Relaxed structures: ScRhPtSn

In ScRhPtSn, every Pt atom was replaced by Ni or Au. Each began in the structure of ScRhPtSn, and the atoms and the lattice relaxed within its symmetry.

ScRhPtSn (I-4m2), relaxed in BEEF-vdW (VASP):
{"group": "I-4m2", "cell": {"a": 4.271, "c": 7.653}, "sites": [["Pt", "2c", 0, 0.5, 0.25], ["Rh", "2d", 0, 0.5, 0.75], ["Sc", "2a", 0, 0, 0], ["Sn", "2b", 0, 0, 0.5]]}

ScRhNiSn (F-43m), relaxed in PBEsol (VASP):
{"group": "F-43m", "cell": {"a": 6.293}, "sites": [["Ni", "4d", 0.25, 0.25, 0.75], ["Rh", "4c", 0.25, 0.25, 0.25], ["Sc", "4a", 0, 0, 0], ["Sn", "4b", 0, 0, 0.5]]}

ScRhNiSn (F-43m), relaxed in BEEF-vdW (VASP):
{"group": "F-43m", "cell": {"a": 6.401}, "sites": [["Ni", "4d", 0.25, 0.25, 0.75], ["Rh", "4c", 0.25, 0.25, 0.25], ["Sc", "4a", 0, 0, 0], ["Sn", "4b", 0, 0, 0.5]]}

ScRhAuSn (I-4m2), unstable to distortion according to a learned potential, relaxed in PBEsol (VASP):
{"group": "I-4m2", "cell": {"a": 4.39, "c": 7.266}, "sites": [["Au", "2c", 0, 0.5, 0.25], ["Rh", "2d", 0, 0.5, 0.75], ["Sc", "2a", 0, 0, 0], ["Sn", "2b", 0, 0, 0.5]]}

ScRhAuSn (I-4m2), unstable to distortion according to a learned potential, relaxed in BEEF-vdW (VASP) (doubtful: it relaxed to a cell whose proportions differ from the given one's by over 8%):
{"group": "I-4m2", "cell": {"a": 4.617, "c": 6.981}, "sites": [["Au", "2c", 0, 0.5, 0.25], ["Rh", "2d", 0, 0.5, 0.75], ["Sc", "2a", 0, 0, 0], ["Sn", "2b", 0, 0, 0.5]]}

ScRhNiSn (I-4m2), held on the lattice of ScRhPtSn, spin-polarized, relaxed in r2SCAN (VASP):
{"group": "I-4m2", "cell": {"a": 4.222, "c": 7.598}, "sites": [["Ni", "2c", 0, 0.5, 0.25], ["Rh", "2d", 0, 0.5, 0.75], ["Sc", "2a", 0, 0, 0], ["Sn", "2b", 0, 0, 0.5]]}

ScRhNiSn (I-4m2), held on the lattice of ScRhPtSn, spin-polarized, relaxed in PBEsol (VASP):
{"group": "I-4m2", "cell": {"a": 4.181, "c": 7.578}, "sites": [["Ni", "2c", 0, 0.5, 0.25], ["Rh", "2d", 0, 0.5, 0.75], ["Sc", "2a", 0, 0, 0], ["Sn", "2b", 0, 0, 0.5]]}

ScRhNiSn (I-4m2), held on the lattice of ScRhPtSn, spin-polarized, relaxed in BEEF-vdW (VASP):
{"group": "I-4m2", "cell": {"a": 4.271, "c": 7.655}, "sites": [["Ni", "2c", 0, 0.5, 0.25], ["Rh", "2d", 0, 0.5, 0.75], ["Sc", "2a", 0, 0, 0], ["Sn", "2b", 0, 0, 0.5]]}
